Relaxed structures: FeCoPtNi

In FeCoPtNi, every Pt atom was replaced by Mn or Pd. Each began in the structure of FeCoPtNi, and the atoms and the lattice relaxed within its symmetry.

FeCoMnNi (Pmmm), held on the lattice of FeCoPtNi, spin-polarized, relaxed in PBEsol (VASP):
{"group": "Pmmm", "cell": {"a": 3.585, "b": 3.607, "c": 3.686}, "sites": [["Co", "1f", 0.5, 0.5, 0], ["Fe", "1a", 0, 0, 0], ["Mn", "1g", 0, 0.5, 0.5], ["Ni", "1d", 0.5, 0, 0.5]]}
